Relaxed structures: Ta2C

In Ta2C, one Ta atom in 18 was replaced by Ce or Gd. All runs used one cell of 27 atoms, in which the atoms and the lattice relaxed.

Ta2C (P-3m1), relaxed in PBEsol:
{"group": "P-3m1", "cell": {"a": 3.094, "c": 4.924}, "sites": [["C", "1a", 0, 0, 0], ["Ta", "2d", "1/3", "2/3", 0.7467]]}

Ce substituting for Ta in Ta2C (P-3m1), 1 in 18, relaxed in PBEsol:
{"group": "R3m", "cell": {"a": 9.361, "c": 14.853}, "sites": [["C", "9b", 0.1036, 0.5518, 0.555], ["C", "9b", 0.1104, 0.2208, 0.2223], ["C", "9b", 0.1105, 0.2209, 0.5537], ["Ce", "3a", 0, 0, 0.987], ["Ta", "3a", 0, 0, 0.3067], ["Ta", "3a", 0, 0, 0.6369], ["Ta", "9b", 0.2196, 0.4393, 0.807], ["Ta", "9b", 0.221, 0.442, 0.1358], ["Ta", "9b", 0.2216, 0.1108, 0.8049], ["Ta", "18c", 0.0055, 0.335, 0.3055]]}

Ce substituting for Ta in Ta2C (P-3m1), 1 in 18, relaxed in r2SCAN:
{"group": "R3m", "cell": {"a": 9.415, "c": 14.93}, "sites": [["C", "9b", 0.1025, 0.5512, 0.5544], ["C", "9b", 0.1104, 0.2208, 0.5538], ["C", "9b", 0.1105, 0.221, 0.2228], ["Ce", "3a", 0, 0, 0.9859], ["Ta", "3a", 0, 0, 0.3071], ["Ta", "3a", 0, 0, 0.6371], ["Ta", "9b", 0.2197, 0.4394, 0.8071], ["Ta", "9b", 0.2209, 0.4418, 0.1356], ["Ta", "9b", 0.222, 0.111, 0.8045], ["Ta", "18c", 0.0055, 0.3351, 0.3058]]}

Gd substituting for Ta in Ta2C (P-3m1), 1 in 18, spin-polarized, relaxed in PBEsol:
{"group": "R3m", "cell": {"a": 9.349, "c": 14.86}, "sites": [["C", "9b", 0.104, 0.552, 0.5543], ["C", "9b", 0.1106, 0.2212, 0.554], ["C", "9b", 0.1109, 0.2218, 0.2228], ["Gd", "3a", 0, 0, 0.9836], ["Ta", "3a", 0, 0, 0.3068], ["Ta", "3a", 0, 0, 0.637], ["Ta", "9b", 0.2204, 0.4408, 0.8073], ["Ta", "9b", 0.2209, 0.4419, 0.136], ["Ta", "9b", 0.2216, 0.1108, 0.8049], ["Ta", "18c", 0.0038, 0.335, 0.3058]]}
